Ca3Ag2Ge4 (C2/m)

The starting structure is a calculated one from the Alexandria database (agm003332196).

Structure relaxed by PBEsol in a DFT program. Also run on that structure: the hybrid HSE06. Relaxed separately: the machine-learned potential MACE-MPA-0 and r2SCAN.

Computing times, on virtual CPUs of a shared Intel Xeon server
Method | k-points | One run
PBEsol | 8×8×4 | 1.7 min on 2 CPUs
r2SCAN | 8×8×4 | 2.3 min on 1 CPU
HSE06 | 8×8×4 | 2.6 min on 8 CPUs
MACE-MPA-0 | n/a | under 1 s on 1 CPU
One run is the wall time to compute the 9-atom cell from scratch, at fixed geometry with those k-points, plus any analysis of its bands, orbitals and charges, which differs between methods.

PBEsol: This metal's shear constants change too much with the k-mesh or smearing to give. HSE06 tends to make a metal's bands too wide and its moments too large, so a GGA is often nearer to measurement. The density of states is a broadened average over interpolated bands, and can be 20% or more from the value at the Fermi level itself.

The crystal is monoclinic (C2/m). Its primitive cell in POSCAR format:
Ca3Ag2Ge4
1.0
5.4277 -2.1794 -0.0079
5.4277 2.1794 -0.0079
-2.3357 0 8.1787
Ca Ge Ag
3 4 2
Direct
0 0 0
0.3739 0.3739 0.3051
0.6261 0.6261 0.6949
0.0796 0.0796 0.4159
0.9204 0.9204 0.5841
0.287 0.287 0.9409
0.713 0.713 0.0591
0.3179 0.3179 0.6482
0.6821 0.6821 0.3518

Property | PBEsol | HSE06 | MACE-MPA-0 | r2SCAN
Formation energy (eV/atom) | −0.505 | n/a | −0.475 | −0.500
Volume per atom (Å³) | 21.49 | n/a | 22.84 | 22.16
Bulk modulus (GPa) | 60 | n/a | 52 | n/a
Density of states at E_F (states/eV per atom) | 0.39 | 0.31 | n/a | 0.38
Highest phonon at Γ (cm⁻¹) | 224 | n/a | 210 | 226

It has no band gap in PBEsol. It has none in HSE06 either.

At 0 K, PBEsol finds no imaginary vibration at the zone centre.